Relaxed structures from a DFT study of ZnO (P63mc) with I on 2.78% of the O sites (1.2×10²¹ cm⁻³); periodic array of neutral dopants, at the undoped r2SCAN lattice

They can include metastable forms, forms that only their symmetry keeps from distorting, and reference structures, such as a clean host or a free molecule. Many lattices were held, and may come from another functional.

A doped cell (1 I, 35 O and 36 Zn atoms), relaxed in r2SCAN on the undoped crystal's lattice:
72
Lattice="9.7064 0 0 4.8532 8.406 0 0 0 10.4233" pbc="T T T"
Zn 3.236 1.867 0.001
Zn 6.403 1.899 0.032
Zn 9.778 1.899 0.029
Zn 4.846 4.595 0.031
Zn 11.333 4.596 0.031
Zn 8.09 4.67 0.023
Zn 6.531 7.516 0.032
Zn 9.645 7.517 0.031
Zn 12.941 7.472 0.024
O 3.236 1.868 1.972
O 6.418 1.894 1.979
O 9.761 1.894 1.978
O 4.85 4.611 1.979
O 11.33 4.611 1.978
O 8.089 4.67 1.991
O 6.521 7.505 1.979
O 9.659 7.505 1.979
O 12.943 7.472 2.05
Zn 8.09 1.037 2.445
Zn 4.943 6.487 2.447
Zn 11.237 6.487 2.446
Zn 1.638 0.946 2.645
Zn 4.834 0.945 2.644
Zn 3.236 3.713 2.645
Zn 6.48 3.741 2.643
Zn 9.699 3.741 2.642
Zn 8.09 6.528 2.643
O 8.088 1.012 4.431
O 4.92 6.5 4.432
O 11.257 6.499 4.431
Zn 12.941 7.473 4.413
O 1.612 0.931 4.612
O 4.858 0.931 4.611
O 3.236 3.743 4.611
O 6.472 3.737 4.603
O 9.706 3.736 4.602
O 8.088 6.538 4.602
Zn 3.235 1.868 5.218
Zn 6.49 1.861 5.192
Zn 9.687 1.861 5.193
Zn 4.857 4.691 5.193
Zn 8.089 4.67 5.2
Zn 11.321 4.69 5.193
Zn 6.454 7.459 5.193
Zn 9.722 7.459 5.192
I 12.943 7.471 7.042
O 3.235 1.868 7.186
O 6.444 1.908 7.176
O 9.73 1.906 7.177
O 4.875 4.627 7.177
O 11.304 4.627 7.176
O 8.091 4.671 7.18
O 6.518 7.475 7.177
O 9.66 7.475 7.176
Zn 1.624 0.938 7.795
Zn 4.845 0.938 7.796
Zn 3.237 3.727 7.796
Zn 6.483 3.743 7.806
Zn 9.697 3.741 7.806
Zn 8.09 6.527 7.806
Zn 8.086 1.398 8.058
Zn 5.258 6.305 8.059
Zn 10.922 6.305 8.057
O 1.627 0.937 9.767
O 4.847 0.939 9.768
O 3.236 3.727 9.769
O 6.483 3.743 9.779
O 9.697 3.743 9.779
O 8.089 6.525 9.779
O 8.09 0.979 9.943
O 4.891 6.515 9.943
O 11.286 6.517 9.942
